Relaxed structures: Fe3CoPdNi

The amount of Al in Fe3CoPdNi was varied, by putting it in place of one Fe atom (site 5 of 6) in cells of 24 and 12 atoms. In each cell the atoms and the lattice relaxed.

Fe3CoPdNi (P4mm), spin-polarized, relaxed in PBEsol (VASP):
{"group": "P4mm", "cell": {"a": 2.629, "c": 20.28}, "sites": [["Co", "1b", 0.5, 0.5, 0.5979], ["Co", "1b", 0.5, 0.5, 0.9117], ["Fe", "1a", 0, 0, 0.1492], ["Fe", "1a", 0, 0, 0.3344], ["Fe", "1a", 0, 0, 0.5205], ["Fe", "1a", 0, 0, 0.6733], ["Fe", "1a", 0, 0, 0.8349], ["Fe", "1a", 0, 0, 0.9875], ["Ni", "1b", 0.5, 0.5, 0.0673], ["Ni", "1b", 0.5, 0.5, 0.754], ["Pd", "1b", 0.5, 0.5, 0.242], ["Pd", "1b", 0.5, 0.5, 0.4274]]}

Al substituting for Fe (site 5 of 6) in Fe3CoPdNi (P4mm), 8.33% Al, spin-polarized, relaxed in PBEsol (VASP):
24
Lattice="-2.6295 2.6295 0 -2.6295 -2.6295 0 2.6295 0 20.3197" pbc="T T T"
Ni -1.315 -1.315 1.375
Ni -1.315 1.315 1.375
Fe -2.63 0 3.034
Fe 0 0 3.033
Pd -1.315 -1.315 4.912
Pd -1.315 1.315 4.912
Fe -2.63 0 6.784
Fe 0 0 6.79
Pd -1.315 -1.315 8.669
Pd -1.315 1.315 8.669
Fe -2.63 0 10.536
Fe 0 0 10.568
Co -1.315 -1.315 12.135
Co -1.315 1.315 12.135
Fe -2.63 0 13.638
Al 0 0 13.738
Ni -1.315 -1.315 15.328
Ni -1.315 1.315 15.328
Fe -2.63 0 16.991
Fe 0 0 16.967
Co -1.315 -1.315 18.547
Co -1.315 1.315 18.547
Fe -2.63 0 20.076
Fe 0 0 20.07

Al substituting for Fe (site 5 of 6) in Fe3CoPdNi (P4mm), 16.7% Al, spin-polarized, relaxed in PBEsol (VASP):
12
Lattice="2.6553 0 0 0 2.6553 0 0 0 20.0397" pbc="T T T"
Ni 1.328 1.328 1.347
Fe 0 0 2.988
Pd 1.328 1.328 4.848
Fe 0 0 6.704
Pd 1.328 1.328 8.57
Fe 0 0 10.429
Co 1.328 1.328 11.928
Al 0 0 13.495
Ni 1.328 1.328 15.104
Fe 0 0 16.746
Co 1.328 1.328 18.306
Fe 0 0 19.793
